Ru5Co2Ni (R-3m)

The starting structure is that of IrCoAl2 (Fm-3m), with Al replaced by Ru and Ir replaced by equal parts of Ru and Ni in one ordered arrangement.

r2SCAN: meta-GGA DFT (VASP), gave the structure
PBEsol: plane-wave DFT (VASP), relaxed for itself
MACE-MPA-0: machine-learned potential, relaxed for itself
SCAN+rVV10: meta-GGA DFT (VASP), at the r2SCAN geometry

Computing times, on virtual CPUs of a shared Intel Xeon server
Method | k-points | One run
r2SCAN (VASP) | 11×11×11 | not given
r2SCAN (GPAW) | 11×11×11 | 1.9 h on 8 CPUs
PBEsol (VASP) | 11×11×11 | not given
SCAN+rVV10 (VASP) | 11×11×11 | not given
MACE-MPA-0 | n/a | under 1 s on 1 CPU
PBEsol+DMFT (w2dynamics) | 10×10×10 | not given
One run is the wall time to compute the 8-atom cell from scratch, at fixed geometry with those k-points, plus any analysis of its bands, orbitals and charges, which differs between methods. DMFT's k-points and times are for primitive cells, which can have fewer atoms, and one run covers its bands and all the iterations of its loop.

A machine-learned potential finds that this structure, once disturbed, distorts and gains at least 268 meV per atom. r2SCAN tends to overstate a metal's moments. SCAN+rVV10 is the meta-GGA SCAN with nonlocal correlation for dispersion forces. The density of states is a broadened average over interpolated bands, and can be 20% or more from the value at the Fermi level itself. The spins were started parallel, and another order may lie lower.

The crystal is trigonal (R-3m). Its primitive cell in POSCAR format:
Ru5Co2Ni
1.0
2.0942 3.6273 0
-2.0942 3.6273 0
0 -2.4182 6.8539
Co Ni Ru
2 1 5
Direct
0.2511 0.2511 0.7532
0.7489 0.7489 0.2468
0 0 0
0.627 0.627 0.8809
0.373 0.373 0.1191
0.1225 0.1225 0.3674
0.8775 0.8775 0.6326
0.5 0.5 0.5

At 0 K, MACE-MPA-0 finds it unstable, with imaginary vibration in a supercell of 32 atoms (down to 57i cm⁻¹). In r2SCAN it is unstable against its elements.

Property | r2SCAN | PBEsol | MACE-MPA-0 | SCAN+rVV10
Formation energy (eV/atom) | 0.327 | 0.381 | 0.340 | n/a
Spin moment per atom (μB) | 0.99 | 0.31 | n/a | 0.94
Volume per atom (Å³) | 13.02 | 12.53 | 13.06 | n/a
Bulk modulus (GPa) | n/a | n/a | 245 | n/a
Density of states at E_F (states/eV per atom) | 1.05 | 1.35 | n/a | 0.90

It has no band gap in r2SCAN, and the states at the Fermi level are mainly Ru d. Dynamical mean-field theory (PBEsol+DMFT in w2dynamics; U = 7.3 eV and J = 0.88 eV on Co d; U = 8.5 eV and J = 0.93 eV on Ni d; U = 4.7 eV and J = 0.62 eV on Ru d) describes the paramagnet at 600 K. Such results depend on U and J. The paramagnet is a metal whose quasiparticles are damped, so its mass enhancement is rough. It has a mass enhancement of 3.1 and unscreened d moments of up to 1.3 μB.